Computed properties of MoCo3Ge4 (R3)

MoCo3Ge4 was modelled from MoMn3Ge4 (R3; itself made from MnGe by substitution) by replacing Mn by Co.

How was it computed?
The geometry is from PBEsol (VASP, 500 eV cutoff) under symmetry constraints. Single-point runs followed with r2SCAN (VASP) and RPBE (Quantum ESPRESSO). Values from the machine-learned potential MACE-MPA-0 follow a separate relaxation.

Computing times, on virtual CPUs of a shared server
Method | k-points | One run
PBEsol (VASP) | 8×8×8 | not given
RPBE (Quantum ESPRESSO) | 8×8×8 | 3.7 min on 8 CPUs
r2SCAN (VASP) | 8×8×8 | not given
MACE-MPA-0 | n/a | under 1 s on 1 CPU
One run is the wall time to compute the 8-atom cell from scratch, at fixed geometry with those k-points, plus any analysis of its bands, orbitals and charges, which differs between methods.

The density of states is a broadened average over interpolated bands, and can be 20% or more from the value at the Fermi level itself. The spins were started parallel, and another order may lie lower.

Where are the atoms?
The crystal is trigonal (R3). Its primitive cell in fractional coordinates:
a, b, c = 4.705, 4.705, 4.705 Å; α, β, γ = 89.69°, 89.69°, 89.69°
Co 0.6296 0.1358 0.366
Co 0.1358 0.366 0.6296
Co 0.366 0.6296 0.1358
Ge 0.3468 0.8346 0.6539
Ge 0.8346 0.6539 0.3468
Ge 0.6539 0.3468 0.8346
Ge 0.1679 0.1679 0.1679
Mo 0.8653 0.8653 0.8653

What does the calculation predict?
Property | Method and value
Formation energy (eV/atom) | PBEsol gives −0.179, MACE-MPA-0 gives −0.149
Spin moment per atom (μB) | PBEsol gives 0.06, r2SCAN gives 0.36, RPBE gives 0.12
Volume per atom (Å³) | PBEsol gives 13.02, MACE-MPA-0 gives 13.34
Bulk modulus (GPa) | MACE-MPA-0 gives 154
Density of states at E_F (states/eV per atom) | PBEsol gives 0.83, r2SCAN gives 0.55, RPBE gives 0.81

It has no band gap in PBEsol, and the states at the Fermi level are mainly Co d.

What is known of its stability?
At 0 K, MACE-MPA-0 finds no imaginary vibration in a supercell of 64 atoms.